Relaxed structures: HfNb6Mo2

Films of HfNb6Mo2 were cut with (001) or (100) faces. Each has the bulk's composition, and bare surfaces. Indices refer to the conventional cell of the ordered crystal (C2/m). The in-plane lattice was held at the bulk's, and all atoms relaxed.

HfNb6Mo2 (C2/m), relaxed in r2SCAN:
{"group": "C2/m", "cell": {"a": 10.505, "b": 3.265, "c": 9.972, "beta": 110.31}, "sites": [["Hf", "2a", 0, 0, 0], ["Mo", "4i", 0.1711, 0.5, 0.2306], ["Nb", "4i", 0.0071, 0, 0.3298], ["Nb", "4i", 0.1675, 0.5, 0.5614], ["Nb", "4i", 0.1762, 0.5, 0.8826]]}

HfNb6Mo2 (C2/m), relaxed in PBEsol:
{"group": "C2/m", "cell": {"a": 10.401, "b": 3.239, "c": 9.865, "beta": 110.15}, "sites": [["Hf", "2a", 0, 0, 0], ["Mo", "4i", 0.1708, 0.5, 0.2301], ["Nb", "4i", 0.0062, 0, 0.3302], ["Nb", "4i", 0.1673, 0.5, 0.5605], ["Nb", "4i", 0.1755, 0.5, 0.8831]]}

The (001) surface of HfNb6Mo2 (C2/m), 9.3 Å film, relaxed in r2SCAN:
9
Lattice="5.5006 0.0031 0 -0.9709 3.1176 0 0 0 21.1417" pbc="T T F"
Nb 4.979 1.551 6.653
Nb 2.372 2.449 7.481
Mo 0.789 0.246 8.417
Nb 3.863 1.203 9.471
Hf 1.253 2.1 10.571
Nb 4.144 3.001 11.671
Mo 2.688 0.837 12.725
Nb 0.134 1.752 13.66
Nb 3.028 2.653 14.489

The (001) surface of HfNb6Mo2 (C2/m), 9.3 Å film, relaxed in PBEsol:
9
Lattice="5.4469 0.0001 0 -0.9631 3.0925 0 0 0 21.1417" pbc="T T F"
Nb 4.916 1.531 6.678
Nb 2.339 2.425 7.501
Mo 0.774 0.241 8.441
Nb 3.818 1.189 9.48
Hf 1.24 2.082 10.571
Nb 4.109 2.976 11.662
Mo 2.669 0.831 12.7
Nb 0.141 1.74 13.64
Nb 3.01 2.634 14.463

The (100) surface of HfNb6Mo2 (C2/m), 9.8 Å film, relaxed in r2SCAN:
18
Lattice="9.9712 0 0 0 3.2652 0 0 0 21.3097" pbc="T T F"
Nb 9.74 0 6.528
Nb 7.026 0 6.557
Mo 3.879 0 6.828
Hf 1.857 1.633 8.077
Nb 5.229 1.633 8.172
Nb 8.541 1.633 8.295
Mo 0.206 0 9.816
Nb 3.614 0 9.906
Nb 6.826 0 9.86
Nb 1.817 1.633 11.404
Nb 8.576 1.633 11.45
Mo 5.224 1.633 11.493
Nb 6.861 0 13.015
Nb 0.201 0 13.138
Hf 3.573 0 13.233
Mo 1.551 1.633 14.482
Nb 5.662 1.633 14.781
Nb 8.376 1.633 14.753

The (100) surface of HfNb6Mo2 (C2/m), 9.8 Å film, relaxed in PBEsol:
18
Lattice="9.8654 0 0 0 3.239 0 0 0 21.3097" pbc="T T F"
Nb 6.834 0 6.589
Nb 9.622 0 6.582
Mo 3.884 0 6.835
Hf 1.842 1.62 8.062
Nb 5.165 1.62 8.254
Nb 8.419 1.62 8.29
Mo 0.202 0 9.773
Nb 3.555 0 9.918
Nb 6.764 0 9.876
Nb 1.818 1.62 11.392
Nb 8.474 1.62 11.434
Mo 5.17 1.62 11.537
Nb 6.819 0 13.02
Nb 0.208 0 13.056
Hf 3.53 0 13.248
Mo 1.489 1.62 14.475
Nb 5.616 1.62 14.728
Nb 8.404 1.62 14.721
